Relaxed structures: Zr2TiGeO8

The amount of La in Zr2TiGeO8 was varied, by putting it in place of one Zr atom (site 1 of 2) in cells of 36 and 24 atoms. In each cell the atoms and the lattice relaxed.

La substituting for Zr (site 1 of 2) in Zr2TiGeO8 (Pmmm), 16.7% La, relaxed in PBE (VASP):
{"group": "Pmmm", "cell": {"a": 6.663, "b": 6.82, "c": 9.54}, "sites": [["Ge", "1d", 0.5, 0, 0.5], ["Ge", "2s", 0.5, 0, 0.1735], ["La", "1a", 0, 0, 0], ["O", "2j", 0.2072, 0, 0.5], ["O", "2l", 0.2927, 0.5, 0.5], ["O", "2m", 0, 0.3342, 0], ["O", "2o", 0.5, 0.1831, 0], ["O", "4u", 0, 0.3156, 0.3339], ["O", "4v", 0.5, 0.1872, 0.3424], ["O", "4w", 0.2242, 0, 0.1896], ["O", "4x", 0.2971, 0.5, 0.1681], ["Ti", "1g", 0, 0.5, 0.5], ["Ti", "2r", 0, 0.5, 0.1771], ["Zr", "1f", 0.5, 0.5, 0], ["Zr", "2q", 0, 0, 0.3375], ["Zr", "2t", 0.5, 0.5, 0.3342]]}

La substituting for Zr (site 1 of 2) in Zr2TiGeO8 (Pmmm), 25% La, relaxed in PBE (VASP):
{"group": "Cmmm", "cell": {"a": 6.369, "b": 13.822, "c": 6.705}, "sites": [["Ge", "4h", 0.2453, 0.5, 0.5], ["La", "2a", 0, 0, 0], ["O", "4i", 0, 0.1685, 0], ["O", "4i", 0, 0.3457, 0], ["O", "4j", 0, 0.0909, 0.5], ["O", "4j", 0, 0.4046, 0.5], ["O", "8m", 0.25, 0.25, 0.2974], ["O", "8o", 0.2226, 0.5, 0.2262], ["Ti", "4e", 0.25, 0.25, 0], ["Zr", "2b", 0, 0.5, 0], ["Zr", "4j", 0, 0.249, 0.5]]}
